Relaxed structures: In2GaBP4

One point defect at a time was put into In2GaBP4: P vacancy (site 1 of 4); P vacancy (site 4 of 4); Ga-on-In antisite (site 1 of 2). The perfect cell has 32 atoms. Its lattice was held, and the atoms relaxed.

In2GaBP4 (Pm), relaxed in r2SCAN+D4:
{"group": "Pm", "cell": {"a": 6.653, "b": 3.844, "c": 6.762, "beta": 109.38}, "sites": [["B", "1a", 0.0046, 0, 0.9948], ["Ga", "1b", 0.4954, 0.5, 0.9973], ["In", "1a", 0.504, 0, 0.4932], ["In", "1b", 0.9946, 0.5, 0.4966], ["P", "1a", 0.3355, 0, 0.0991], ["P", "1a", 0.8962, 0, 0.6823], ["P", "1b", 0.3816, 0.5, 0.6408], ["P", "1b", 0.8881, 0.5, 0.0959]]}

A neutral P vacancy (site 1 of 4) in In2GaBP4 (Pm), 32-atom cell, relaxed in r2SCAN:
31
Lattice="4.4392 0 6.3859 -6.6793 7.7223 0.0146 -6.6793 -7.7223 0.0146" pbc="T T T"
P -7.54 1.931 0.541
P -4.644 -0.032 0.587
P -4.644 3.893 0.587
P -7.575 -5.792 0.67
P -4.705 -3.994 0.687
P -7.749 -1.564 0.668
P -11.384 0.133 0.702
P -7.749 5.425 0.668
In -4.334 0.003 3.129
In -7.833 1.931 3.095
In -4.334 3.858 3.129
In -1.199 -2.097 3.19
In -7.878 -1.764 3.205
In -4.715 -4.217 3.34
In 1.964 0.355 3.325
In -0.757 1.931 3.34
P -5.559 -1.964 4.074
P 1.12 -1.898 4.06
P -5.573 1.931 4.08
P -2.107 0.01 4.329
P -2.107 3.851 4.329
P -2.371 -3.988 4.405
P -9.051 0.127 4.419
B -2.011 -7.194 6.254
B -2.011 -4.39 6.254
Ga 1.072 1.931 6.339
Ga 1.049 -2.082 6.376
Ga -5.631 -1.779 6.391
B -2.252 0.091 6.375
Ga -5.508 1.931 6.383
B -2.252 3.77 6.375

A neutral P vacancy (site 1 of 4) in In2GaBP4 (Pm), 32-atom cell, relaxed in PBEsol (doubtful: this method may have relaxed the cell to another structure than the given one):
31
Lattice="4.4116 0 6.3582 -6.6404 7.6667 0.0164 -6.6404 -7.6667 0.0164" pbc="T T T"
P -7.604 -1.859 0.618
P -4.638 0.002 0.602
P -7.574 1.917 0.606
P -4.638 3.832 0.602
P -7.604 5.693 0.618
P -7.535 -5.75 0.654
P -4.683 -3.871 0.661
P -11.323 0.038 0.678
In -4.318 -0.029 3.134
In -4.318 3.862 3.134
In -1.173 -2.011 3.173
In -7.814 -1.822 3.19
In -7.787 1.917 3.171
In -4.626 -7.242 3.262
In -4.626 -4.258 3.262
In -0.754 1.917 3.306
P -5.503 -2.026 4.04
P 1.137 -1.808 4.024
P -5.512 1.917 4.066
P -2.102 0.03 4.342
P -2.102 3.804 4.342
P -2.341 -3.895 4.37
P -8.981 0.061 4.387
Ga 1.078 1.917 6.249
B -2.172 -7.563 6.337
B -2.172 -3.937 6.337
Ga 1.049 -1.959 6.332
Ga -5.592 -1.875 6.349
B -2.193 0.009 6.346
B -2.193 3.824 6.346
Ga -5.575 1.917 6.359

A neutral P vacancy (site 1 of 4) in In2GaBP4 (Pm), 32-atom cell, relaxed in r2SCAN+D4:
31
Lattice="4.4223 0 6.3696 -6.653 7.689 0.014 -6.653 -7.689 0.014" pbc="T T T"
P -7.51 1.922 0.541
P -4.619 -0.027 0.581
P -4.619 3.872 0.581
P -7.549 -5.767 0.667
P -4.687 -3.97 0.692
P -7.709 -1.574 0.659
P -11.34 0.126 0.706
P -7.709 5.419 0.659
In -4.311 0.007 3.116
In -7.806 1.922 3.087
In -4.311 3.838 3.116
In -1.197 -2.088 3.176
In -7.85 -1.757 3.189
In -4.705 -4.199 3.336
In 1.948 0.355 3.322
In -0.748 1.922 3.323
P -5.539 -1.949 4.064
P 1.114 -1.895 4.05
P -5.553 1.922 4.073
P -2.094 0.013 4.317
P -2.094 3.831 4.317
P -2.368 -3.967 4.393
P -9.021 0.122 4.407
B -2.015 -7.187 6.247
B -2.015 -4.346 6.247
Ga 1.08 1.922 6.311
Ga 1.047 -2.069 6.362
Ga -5.606 -1.776 6.376
B -2.237 0.09 6.357
Ga -5.489 1.922 6.372
B -2.237 3.755 6.357

A neutral P vacancy (site 4 of 4) in In2GaBP4 (Pm), 32-atom cell, spin-polarized, relaxed in r2SCAN:
31
Lattice="4.4392 0 6.3859 -6.6793 7.7223 0.0146 -6.6793 -7.7223 0.0146" pbc="T T T"
Ga -3.289 -1.962 0.007
Ga -9.968 -1.899 0.021
Ga -3.409 1.931 0.008
P -7.535 -2.074 0.593
P -7.535 5.935 0.593
P -7.664 -5.792 0.668
P -4.699 -3.835 0.684
P -4.628 -0.088 0.697
P -11.378 -0.026 0.699
P -4.628 3.949 0.697
In -8.03 1.931 2.671
In -4.38 -3.864 3.209
In -1.188 -1.965 3.171
In -7.867 -1.896 3.186
In -11.06 0.002 3.224
In -4.482 -0.013 3.266
In -1.149 1.931 3.268
In -4.482 3.874 3.266
P -5.615 -1.977 4.139
P 1.064 -1.884 4.124
P -5.75 1.931 4.058
P 1.12 1.931 4.122
P -2.164 -3.959 4.355
P -8.844 0.098 4.37
P -2.246 -0.03 4.468
P -2.246 3.891 4.468
B -1.911 -0.63 6.257
B -1.911 4.491 6.257
B -2.221 -3.91 6.363
B -8.9 0.048 6.378
Ga -5.883 1.931 6.379

A neutral P vacancy (site 4 of 4) in In2GaBP4 (Pm), 32-atom cell, spin-polarized, relaxed in PBEsol:
31
Lattice="4.4116 0 6.3582 -6.6404 7.6667 0.0164 -6.6404 -7.6667 0.0164" pbc="T T T"
Ga -9.904 -1.89 0.035
Ga -3.264 -1.943 0.019
Ga -3.384 1.917 0.023
P -7.481 -2.079 0.583
P -7.481 5.913 0.583
P -7.598 -5.75 0.652
P -4.681 -3.801 0.686
P -4.604 -0.083 0.707
P -11.321 -0.032 0.702
P -4.604 3.916 0.707
In -8.007 1.917 2.572
In -1.196 -1.945 3.149
In -4.337 -3.835 3.197
In -7.836 -1.889 3.166
In -10.978 0.002 3.213
In -1.142 1.917 3.241
In -4.461 -0.006 3.264
In -4.461 3.84 3.264
P -5.773 1.917 4.024
P -5.592 -1.972 4.127
P 1.048 -1.862 4.111
P 1.115 1.917 4.11
P -2.125 -3.956 4.338
P -8.766 0.123 4.354
P -2.237 -0.022 4.47
P -2.237 3.856 4.47
B -1.896 -0.625 6.246
B -1.896 4.458 6.246
B -2.21 -7.595 6.341
B -2.21 -3.905 6.341
Ga -5.855 1.917 6.352

A neutral P vacancy (site 4 of 4) in In2GaBP4 (Pm), 32-atom cell, spin-polarized, relaxed in r2SCAN+D4:
31
Lattice="4.4223 0 6.3696 -6.653 7.689 0.014 -6.653 -7.689 0.014" pbc="T T T"
Ga -3.275 -1.953 0.009
Ga -9.928 -1.891 0.023
Ga -3.396 1.922 0.008
P -7.506 -2.068 0.589
P -7.506 5.913 0.589
P -7.632 -5.767 0.662
P -4.674 -3.822 0.681
P -4.61 -0.084 0.697
P -11.327 -0.022 0.695
P -4.61 3.928 0.697
In -8.001 1.922 2.646
In -4.363 -3.844 3.196
In -7.842 -1.896 3.173
In -1.189 -1.948 3.159
In -11.016 0 3.21
In -4.469 -0.009 3.255
In -1.146 1.922 3.253
In -4.469 3.853 3.255
P -5.597 -1.969 4.13
P 1.056 -1.875 4.116
P -5.738 1.922 4.057
P 1.115 1.922 4.111
P -2.153 -3.944 4.336
P -8.806 0.099 4.35
P -2.244 -0.023 4.461
P -2.244 3.868 4.461
B -1.908 -0.621 6.246
B -1.908 4.466 6.246
B -2.208 -3.9 6.343
B -8.861 0.056 6.357
Ga -5.81 1.922 6.39

A neutral Ga-on-In antisite (site 1 of 2) in In2GaBP4 (Pm), 32-atom cell, relaxed in r2SCAN:
32
Lattice="4.4392 0 6.3859 -6.6793 7.7223 0.0146 -6.6793 -7.7223 0.0146" pbc="T T T"
P -7.632 -5.792 0.613
P -4.659 -3.867 0.628
P -7.635 -1.952 0.616
P -11.339 0.006 0.643
P -7.635 5.813 0.616
P -4.664 -0.006 0.656
P -4.664 3.867 0.656
P -7.667 1.931 0.773
In -4.386 -3.885 3.15
In -7.825 -1.943 3.197
In -1.146 -1.919 3.182
In -11.065 0.024 3.164
In -4.461 0.01 3.185
In -1.157 1.931 3.188
In -4.461 3.851 3.185
Ga -7.801 1.931 3.262
P -5.555 -1.966 4.103
P 1.125 -1.895 4.088
P -5.671 1.931 4.091
P 1.109 1.931 4.09
P -2.153 -3.947 4.295
P -8.832 0.086 4.309
P -2.255 0.004 4.389
P -2.255 3.857 4.389
B -2.177 -3.905 6.321
B -8.856 0.044 6.336
Ga -5.605 -1.932 6.384
Ga 1.075 -1.929 6.369
B -2.204 -0.028 6.399
Ga -5.598 1.931 6.397
Ga 1.063 1.931 6.37
B -2.204 3.889 6.399

A neutral Ga-on-In antisite (site 1 of 2) in In2GaBP4 (Pm), 32-atom cell, relaxed in PBEsol:
32
Lattice="4.4116 0 6.3582 -6.6404 7.6667 0.0164 -6.6404 -7.6667 0.0164" pbc="T T T"
B -6.614 -0.018 0.027
B -6.614 3.851 0.027
P -7.579 -5.75 0.604
P -4.643 -3.838 0.622
P -7.581 -1.939 0.608
P -11.283 0.005 0.639
P -7.581 5.773 0.608
P -4.647 -0.004 0.651
P -4.647 3.837 0.651
P -7.607 1.917 0.762
In -4.352 -3.857 3.129
In -10.993 0.024 3.145
In -7.784 -1.933 3.18
In -1.144 -1.901 3.164
In -4.429 0.009 3.166
Ga -7.759 1.917 3.242
In -1.155 1.917 3.166
In -4.429 3.824 3.166
P -5.523 -1.954 4.087
P 1.118 -1.879 4.07
P -5.637 1.917 4.076
P 1.101 1.917 4.071
P -2.139 -3.916 4.289
P -8.779 0.082 4.306
P -2.243 0.006 4.384
P -2.243 3.827 4.384
B -2.177 -3.87 6.305
Ga 1.068 -1.914 6.348
B -8.818 0.037 6.322
Ga 1.059 1.917 6.348
Ga -5.572 -1.92 6.364
Ga -5.564 1.917 6.376

A neutral Ga-on-In antisite (site 1 of 2) in In2GaBP4 (Pm), 32-atom cell, relaxed in r2SCAN+D4:
32
Lattice="4.4223 0 6.3696 -6.653 7.689 0.014 -6.653 -7.689 0.014" pbc="T T T"
B -6.62 -0.025 0.017
B -6.62 3.869 0.017
P -7.603 -5.767 0.61
P -4.641 -3.85 0.625
P -7.605 -1.944 0.614
P -11.294 0.005 0.639
P -7.605 5.789 0.614
P -4.645 -0.005 0.654
P -4.645 3.849 0.654
P -7.635 1.922 0.771
In -4.366 -3.868 3.137
In -7.796 -1.936 3.185
In -1.143 -1.908 3.171
In -11.018 0.024 3.151
In -4.441 0.009 3.173
In -1.154 1.922 3.176
In -4.441 3.835 3.173
Ga -7.77 1.922 3.25
P -5.533 -1.959 4.092
P 1.12 -1.886 4.078
P -5.648 1.922 4.081
P 1.104 1.922 4.079
P -2.144 -3.929 4.284
P -8.797 0.085 4.298
P -2.247 0.006 4.381
P -2.247 3.839 4.381
B -2.171 -3.886 6.306
B -8.824 0.042 6.32
Ga -5.58 -1.925 6.368
Ga 1.073 -1.92 6.354
Ga -5.573 1.922 6.381
Ga 1.062 1.922 6.354
